Crystal record: Ta4VCo5 (P4/mmm)

This crystal was modelled from Nb4VRh5 (P4/mmm) by replacing Rh by Co, then replacing Nb by Ta. The last PBEsol run on this cell left a force of 0.07 eV/Å, so it isn't at rest in the electronic state that this run found.

The geometry is from PBEsol (VASP, 500 eV cutoff) under symmetry constraints. Values from the machine-learned potential MACE-MPA-0 follow a separate relaxation.

Computing times, on virtual CPUs of a shared Intel Xeon server
Method | k-points | One run
PBEsol (VASP) | 13×13×2 | 10 min on 8 CPUs
MACE-MPA-0 | n/a | under 1 s on 1 CPU
One run is the wall time to compute the 10-atom cell from scratch, at fixed geometry with those k-points, plus any analysis of its bands, orbitals and charges, which differs between methods.

The density of states is a broadened average over interpolated bands, and can be 20% or more from the value at the Fermi level itself. The spins were started parallel, and another order may lie lower.

data_Ta4VCo5
_symmetry_space_group_name_H-M 'P4/mmm'
_symmetry_Int_Tables_number 123
_cell_length_a 2.777
_cell_length_b 2.777
_cell_length_c 17.112
_cell_angle_alpha 90
_cell_angle_beta 90
_cell_angle_gamma 90
loop_
_atom_site_label
_atom_site_fract_x
_atom_site_fract_y
_atom_site_fract_z
V1 0 0 0
Ta1 0 0 0.1902
Ta2 0 0 0.3965
Co1 0.5 0.5 0.5
Co2 0.5 0.5 0.0797
Co3 0.5 0.5 0.2939

Property | PBEsol | MACE-MPA-0
Formation energy (eV/atom) | −0.145 | −0.121
Volume per atom (Å³) | 13.20 | 13.70
Bulk modulus (GPa) | n/a | 197
Density of states at E_F (states/eV per atom) | 1.10 | n/a

It has no band gap in PBEsol, and the states at the Fermi level are mainly Co d and Ta d. r2SCAN in the program VASP has no result, as it relaxes the crystal to another structure. r2SCAN in the program GPAW has no result, as it relaxes the crystal to another structure.

At 0 K, MACE-MPA-0 finds no imaginary vibration in a supercell of 40 atoms.